Relaxed structures: NiSnSb2

Films of NiSnSb2 with (11-20) faces were cut to different thicknesses. Each has the bulk's composition, and bare surfaces. Indices refer to the conventional cell of the ordered crystal (P3m1). The in-plane lattice was held at the bulk's, and all atoms relaxed.

NiSnSb2 (P3m1), relaxed in PBEsol (VASP):
{"group": "P3m1", "cell": {"a": 4.092, "c": 7.563}, "sites": [["Ni", "1a", 0, 0, 0.9981], ["Sb", "1a", 0, 0, 0.3206], ["Sb", "1b", "1/3", "2/3", 0.9057], ["Sn", "1b", "1/3", "2/3", 0.5255]]}

NiSnSb2 (P3m1), relaxed in BLYP (SIESTA):
{"group": "P3m1", "cell": {"a": 4.341, "c": 7.732}, "sites": [["Ni", "1a", 0, 0, 0.9953], ["Sb", "1a", 0, 0, 0.3256], ["Sb", "1b", "1/3", "2/3", 0.9095], ["Sn", "1b", "1/3", "2/3", 0.5194]]}

The (11-20) surface of NiSnSb2 (P3m1), 4.1 Å film, relaxed in PBEsol (VASP):
8
Lattice="7.563 0 0 0 7.088 0 0 0 15.0467" pbc="T T F"
Sb 5.837 6.497 5.855
Sb 0.669 2.948 7.263
Sn 3.95 1.192 7.513
Ni 6.562 1.177 7.528
Sn 3.95 4.736 7.534
Ni 6.562 4.721 7.518
Sb 0.669 6.492 7.784
Sb 5.837 2.953 9.192

The (11-20) surface of NiSnSb2 (P3m1), 4.1 Å film, relaxed in BLYP (SIESTA):
8
Lattice="7.7332 0 0 0 7.5178 0 0 0 15.0467" pbc="T T F"
Sb 6.003 6.882 5.856
Sb 0.581 3.118 6.954
Ni 6.762 1.242 7.531
Sn 4.056 1.288 7.48
Ni 6.762 5.001 7.515
Sn 4.056 5.047 7.567
Sb 0.581 6.877 8.092
Sb 6.003 3.123 9.191

The (11-20) surface of NiSnSb2 (P3m1), 6.1 Å film, relaxed in PBEsol (VASP):
12
Lattice="7.563 0 0 0 7.088 0 0 0 17.0934" pbc="T T F"
Sb 5.197 4.984 6.061
Sb 0.373 4.675 6.926
Sn 3.404 2.765 7.039
Ni 6.514 6.713 7.348
Sb 1.154 0.289 8.547
Sb 6.112 1.89 8.547
Ni 1.025 2.887 8.547
Sn 4.221 6.279 8.547
Ni 6.514 6.713 9.745
Sn 3.404 2.765 10.054
Sb 0.373 4.675 10.167
Sb 5.197 4.984 11.032

The (11-20) surface of NiSnSb2 (P3m1), 6.1 Å film, relaxed in BLYP (SIESTA):
12
Lattice="7.7332 0 0 0 7.5178 0 0 0 17.0934" pbc="T T F"
Sb 5.318 5.358 5.859
Sb 0.332 4.908 6.816
Sn 3.592 3.041 6.962
Ni 6.725 7.047 7.33
Sb 1.195 0.404 8.547
Sb 6.183 1.891 8.547
Ni 0.852 3.092 8.547
Sn 4.306 6.529 8.547
Ni 6.725 7.047 9.763
Sn 3.592 3.041 10.132
Sb 0.332 4.908 10.277
Sb 5.318 5.358 11.234

The (11-20) surface of NiSnSb2 (P3m1), 8.2 Å film, relaxed in PBEsol (VASP):
16
Lattice="7.563 0 0 0 7.088 0 0 0 19.14" pbc="T T F"
Sn 3.661 3.855 6.469
Sb 6.448 5.206 6.969
Sb 0.797 0.362 7.899
Sn 3.604 6.305 8.141
Sb 1.106 3.63 8.203
Sb 5.033 2.307 8.498
Ni 5.956 0.051 8.563
Ni 7.432 5.454 9.472
Ni 7.432 1.91 9.668
Ni 5.956 3.595 10.577
Sb 5.033 5.851 10.642
Sb 1.106 0.086 10.937
Sn 3.604 2.761 10.999
Sb 0.797 3.906 11.241
Sb 6.448 1.662 12.171
Sn 3.661 0.311 12.671

The (11-20) surface of NiSnSb2 (P3m1), 8.2 Å film, relaxed in BLYP (SIESTA):
16
Lattice="7.7332 0 0 0 7.5178 0 0 0 19.14" pbc="T T F"
Sn 3.938 3.968 6.325
Sb 6.603 5.7 6.617
Sb 0.864 0.415 7.979
Sb 0.911 3.954 8.03
Sn 3.717 6.546 7.996
Ni 6.09 0.021 8.426
Sb 5.107 2.336 8.537
Ni 7.573 5.879 9.541
Ni 7.573 2.12 9.599
Sb 5.107 6.094 10.603
Ni 6.09 3.78 10.714
Sb 0.911 0.195 11.11
Sn 3.717 2.787 11.144
Sb 0.864 4.174 11.161
Sb 6.603 1.941 12.523
Sn 3.938 0.209 12.815
